TaWCN (P3m1)

TaWCN was built from TaMoCN (P3m1; itself made from TaN by substitution) by replacing Mo by W.

The geometry is from PBE (GPAW, 850 eV cutoff) under symmetry constraints. Values from the machine-learned potential PET-OMAD-S follow a separate relaxation.

Computing times, on virtual CPUs of a shared server
Method | k-points | One run
PBE (GPAW) | 14×14×6 | 2.2 min on 2 CPUs
r2SCAN+rVV10 (VASP) | 14×14×6 | not given
PET-OMAD-S | n/a | under 1 s on 1 CPU
One run is the wall time to compute the 4-atom cell from scratch, at fixed geometry with those k-points, plus any analysis of its bands, orbitals and charges, which differs between methods.

The density of states is a broadened average over interpolated bands, and can be 20% or more from the value at the Fermi level itself. The formation energy's elemental references include diamond-cubic C. The Fermi velocity is from interpolated bands, which at times puts it 10 to 20% too low.

The crystal is trigonal (P3m1). Its primitive cell in extended XYZ format, in Å:
4
Lattice="2.9253 0 0 -1.4627 2.5334 0 0 0 5.8324" pbc="T T T"
C 0 0 4.334
N 1.463 0.844 1.473
W 0 1.689 2.947
Ta 0 1.689 5.828

Formation energy (eV/atom): PBE gives −0.392, PET-OMAD-S gives −0.480
Volume per atom (Å³): PBE gives 10.81, PET-OMAD-S gives 10.58
Bulk modulus (GPa): PET-OMAD-S gives 341
Density of states at E_F (states/eV per atom): PBE gives 0.19
Mean Fermi velocity (10⁵ m/s): PBE gives 4.3

It has no band gap in PBE, and the states at the Fermi level are mainly W d and Ta d. With 19×19×8 k-points in place of 14×14×6, PBE gives a mean Fermi velocity of 4.7 × 10⁵ m/s.

At 0 K, PET-OMAD-S finds it unstable, with imaginary vibration in a supercell of 16 atoms (down to 45i cm⁻¹).